Relaxed structures: In3GaPAs3

In In3GaPAs3, every In atom was replaced by Al or Sb. Each began in the structure of In3GaPAs3, and the atoms and the lattice relaxed within its symmetry.

In3GaPAs3 (R3m), relaxed in PBEsol (VASP):
{"group": "R3m", "cell": {"a": 4.191, "c": 41.274}, "sites": [["As", "3a", 0, 0, 0.0046], ["As", "3a", 0, 0, 0.2515], ["As", "3a", 0, 0, 0.4982], ["Ga", "3a", 0, 0, 0.0639], ["In", "3a", 0, 0, 0.315], ["In", "3a", 0, 0, 0.5618], ["In", "3a", 0, 0, 0.8084], ["P", "3a", 0, 0, 0.7466]]}

In3GaPAs3 (R3m), relaxed in LDA (Quantum ESPRESSO):
{"group": "R3m", "cell": {"a": 4.15, "c": 40.868}, "sites": [["As", "3a", 0, 0, 0.5018], ["As", "3a", 0, 0, 0.7485], ["As", "3a", 0, 0, 0.9954], ["Ga", "3a", 0, 0, 0.936], ["In", "3a", 0, 0, 0.1916], ["In", "3a", 0, 0, 0.4382], ["In", "3a", 0, 0, 0.685], ["P", "3a", 0, 0, 0.2534]]}

Al3GaPAs3 (R3m), relaxed in PBEsol (VASP):
{"group": "R3m", "cell": {"a": 3.975, "c": 38.966}, "sites": [["Al", "3a", 0, 0, 0.1894], ["Al", "3a", 0, 0, 0.4381], ["Al", "3a", 0, 0, 0.6868], ["As", "3a", 0, 0, 0.5012], ["As", "3a", 0, 0, 0.7499], ["As", "3a", 0, 0, 0.9987], ["Ga", "3a", 0, 0, 0.9357], ["P", "3a", 0, 0, 0.2502]]}

Al3GaPAs3 (R3m), relaxed in LDA (Quantum ESPRESSO):
{"group": "R3m", "cell": {"a": 3.943, "c": 38.652}, "sites": [["Al", "3a", 0, 0, 0.1894], ["Al", "3a", 0, 0, 0.4381], ["Al", "3a", 0, 0, 0.6868], ["As", "3a", 0, 0, 0.5012], ["As", "3a", 0, 0, 0.7499], ["As", "3a", 0, 0, 0.9987], ["Ga", "3a", 0, 0, 0.9358], ["P", "3a", 0, 0, 0.2502]]}

Sb3GaPAs3 (R3m), held on the lattice of In3GaPAs3, relaxed in PBEsol (VASP):
{"group": "R3m", "cell": {"a": 4.193, "c": 41.257}, "sites": [["As", "3a", 0, 0, 0.0184], ["As", "3a", 0, 0, 0.256], ["As", "3a", 0, 0, 0.4934], ["Ga", "3a", 0, 0, 0.0822], ["P", "3a", 0, 0, 0.7255], ["Sb", "3a", 0, 0, 0.3216], ["Sb", "3a", 0, 0, 0.5582], ["Sb", "3a", 0, 0, 0.7947]]}
